Relaxed structures: LaN2

Films of LaN2 with (110) faces were cut to different thicknesses. Each has the bulk's composition, and bare surfaces. The in-plane lattice was held at the bulk's, and all atoms relaxed.

LaN2 (Fm-3m), relaxed in r2SCAN+SOC:
{"group": "Fm-3m", "cell": {"a": 5.832}, "sites": [["La", "4a", 0, 0, 0], ["N", "8c", 0.25, 0.25, 0.25]]}

The (110) surface of LaN2 (Fm-3m), 4.1 Å film, relaxed in r2SCAN:
6
Lattice="4.1271 0 0 0 5.8366 0 0 0 15.034" pbc="T T F"
N 0 2.276 6.594
N 0 3.561 6.594
La 0 0 7.114
La 2.064 2.918 7.92
N 2.064 0.643 8.44
N 2.064 5.194 8.44

The (110) surface of LaN2 (Fm-3m), 4.1 Å film, relaxed in PBEsol:
6
Lattice="4.0676 0 0 0 5.7525 0 0 0 15.034" pbc="T T F"
N 0 2.235 6.575
N 0 3.517 6.575
La 0 0 7.126
La 2.034 2.876 7.908
N 2.034 0.641 8.459
N 2.034 5.112 8.459

The (110) surface of LaN2 (Fm-3m), 4.1 Å film, relaxed in r2SCAN+SOC:
6
Lattice="4.1242 0 0 0 5.8324 0 0 0 15.034" pbc="T T F"
N 0 2.273 6.591
N 0 3.559 6.591
La 0 0 7.115
La 2.062 2.916 7.919
N 2.062 0.643 8.443
N 2.062 5.19 8.443

The (110) surface of LaN2 (Fm-3m), 8.1 Å film, relaxed in r2SCAN (doubtful):
12
Lattice="4.1271 0 0 0 5.8366 0 0 0 19.102" pbc="T T F"
La 2.064 2.918 6.564
N 0 2.326 7.685
N 0 3.511 7.685
N 2.064 1.443 8.249
N 2.064 4.393 8.249
La 0 0 8.786
La 2.064 2.918 10.316
N 0 1.475 10.853
N 0 4.361 10.853
N 2.064 0.592 11.417
N 2.064 5.244 11.417
La 0 0 12.538

The (110) surface of LaN2 (Fm-3m), 8.1 Å film, relaxed in PBEsol:
12
Lattice="4.0676 0 0 0 5.7525 0 0 0 19.102" pbc="T T F"
La 2.034 2.876 6.566
N 0 2.275 7.69
N 0 3.478 7.69
N 2.034 1.423 8.267
N 2.034 4.33 8.267
La 0 0 8.779
La 2.034 2.876 10.323
N 0 1.454 10.835
N 0 4.299 10.835
N 2.034 0.601 11.412
N 2.034 5.151 11.412
La 0 0 12.536

The (110) surface of LaN2 (Fm-3m), 8.1 Å film, relaxed in r2SCAN+SOC:
12
Lattice="4.1242 0 0 0 5.8324 0 0 0 19.102" pbc="T T F"
La 2.062 2.916 6.561
N 0 2.323 7.679
N 0 3.509 7.679
N 2.062 1.442 8.25
N 2.062 4.39 8.25
La 0 0 8.785
La 2.062 2.916 10.317
N 0 1.474 10.852
N 0 4.358 10.852
N 2.062 0.593 11.423
N 2.062 5.24 11.423
La 0 0 12.541
